Crystal record: Ni4SnAs10 (R3m)

The starting structure is that of Cu4SnP10 (R3m), with Cu replaced by Ni, and P replaced by As.

VASP relaxed the atoms and the lattice in PBE, with PBE PAW potentials (Ni_pv, As, Sn_d), a 520 eV cutoff, Gaussian smearing of 0.1 eV and 4×4×4 k-points along the computed cell's own vectors. The spins are collinear and spin–orbit coupling is left out, so no moment has an orbital part. An atom's moment is the part within a sphere round it, so the atoms' moments needn't add up to the cell's.

Computing times, on virtual CPUs of a shared Intel Xeon server
Method | k-points | Work | Runs | Total CPU time
PBE (VASP) | 4×4×4 | 1 cell of 15 atoms, relaxed | 5 | 90 min
A total includes any relaxation, mostly from another method's geometry, and further runs for band edges, spin states, other properties or references, whose cells and meshes can differ.

The PBE formation energy is against the pure elements, each relaxed by the same method, and has no fitted corrections. In a test on known compounds, such values lay typically 0.05 eV per atom from measured enthalpies, and over 0.18 in one case of ten.

The crystal is trigonal (R3m). Its 15-atom cell in JSON:
{"lattice_angstrom": [[3.7552, 2.168, 6.2944], [-3.7552, 2.168, 6.2944], [0.0, -4.3361, 6.2944]], "species": ["Ni", "Ni", "Ni", "Ni", "As", "As", "As", "As", "As", "As", "As", "As", "As", "As", "Sn"], "fractional": [[0.0011, 0.0011, 0.0011], [0.8136, 0.3963, 0.3963], [0.3963, 0.3963, 0.8136], [0.3963, 0.8136, 0.3963], [0.0223, 0.0223, 0.4778], [0.0223, 0.4778, 0.0223], [0.8829, 0.8829, 0.8829], [0.8806, 0.8806, 0.3649], [0.0082, 0.4826, 0.4826], [0.4778, 0.0223, 0.0223], [0.8806, 0.3649, 0.8806], [0.3649, 0.8806, 0.8806], [0.4826, 0.0082, 0.4826], [0.4826, 0.4826, 0.0082], [0.4327, 0.4327, 0.4327]]}

Spin moments in μB, in the same order of atoms:
PBE: 0.00 0.00 0.00 0.00 0.00 0.00 0.00 0.00 0.00 0.00 0.00 0.00 0.00 0.00 0.00

Property | Method and value
Net spin moment of the 15-atom cell | PBE gives 0.00 μB
Formation energy | PBE gives 0.023 eV/atom
Volume | PBE gives 20.50 Å³ per atom

In PBE the state given has no atom with a moment of 0.1 μB or more, and no gap or one of under 0.1 eV. Its spins started with sizes of 1.5 μB on Ni. The crystal was first relaxed from a start with parallel spins, and two other patterns of signs were then tried at that geometry. Both ended with much the same moments as the first. An order that wasn't tried may lie lower. The relaxation kept the symmetry of the atoms and their starting spins. Any distortions of under 0.02 Å were then averaged out.

As the formation energy is positive, the crystal is unstable against its elements in this method.